In4NP2As (Pm)

This crystal was derived from Ga4NP2As (Pm; itself made from GaAs by substitution) by replacing Ga by In.

How was it computed?
Our DFT code relaxed the cell in r2SCAN, with our DFT code's soft PAW datasets, plane waves to 500 eV, Gaussian smearing of 0.02 eV. A copy was also relaxed with PBEsol (our DFT code) and the machine-learned potential PET-MAD-S 1.6.

Computing times, on virtual CPUs of a shared AMD EPYC server
Method | k-points | One run
r2SCAN (our DFT code) | 4×7×4 | 62 s on 1 CPU
r2SCAN (VASP) | 4×7×4 | not given
PBEsol (our DFT code) | 4×7×4 | 40 s on 1 CPU
r2SCAN+rVV10 (our DFT code) | 4×7×4 | 2 min on 4 CPUs
mTASK (VASP) | 4×7×4 | not given
HSE06 (our DFT code) | 3×4×3 | 2 min on 1 CPU
r2SCANh (our DFT code) | 3×4×3 | 2.9 min on 1 CPU
PET-MAD-S 1.6 | n/a | under 1 s on 1 CPU
One run is the wall time to compute the 8-atom cell from scratch, at fixed geometry with those k-points, plus any analysis of its bands, orbitals and charges, which differs between methods. Semilocal runs correct the energies, forces and stresses of HSE06 (our DFT code) and r2SCANh (our DFT code) for a coarse k-mesh, and a single run's time leaves them out.

The formation energy's elemental references include orthorhombic P. The hardness isn't simulated, but is estimated as 0.151 times the shear modulus, by Teter's empirical rule. In tests on known covalent crystals, that was typically within 20% of the measured hardness, and at times 50% off. It leaves out the hardening of real samples by alloying, dopants and other defects.

Where are the atoms?
The crystal is monoclinic (Pm). Its primitive cell in fractional coordinates:
a, b, c = 6.612, 4.029, 7.038 Å; α, β, γ = 90°, 89.62°, 90°
N 0.1193 0.5 0.1679
P 0.6305 0.5 0.8504
P 0.6212 0 0.3192
In 0.014 0.5 0.872
In 0.4508 0.5 0.1697
In 0.0131 0 0.2958
In 0.5248 0 0.6649
As 0.1303 0 0.6602

What does the calculation predict?
Property | Method and value
Formation energy (eV/atom) | r2SCAN gives −0.202, PBEsol gives −0.056, PET-MAD-S 1.6 gives −0.210
Volume per atom (Å³) | r2SCAN gives 23.43, PBEsol gives 23.13, PET-MAD-S 1.6 gives 23.37
Bulk modulus (GPa) | PBEsol gives 72, PET-MAD-S 1.6 gives 73
Vickers hardness estimate (GPa) | PBEsol gives 4.6, PET-MAD-S 1.6 gives 4.9

It has no band gap in r2SCAN. The tight-binding model GFN1-xTB disagrees on the Vickers hardness estimate, giving 3.2 GPa.

What is known of its stability?
At 0 K, r2SCAN finds no imaginary vibration at the zone centre.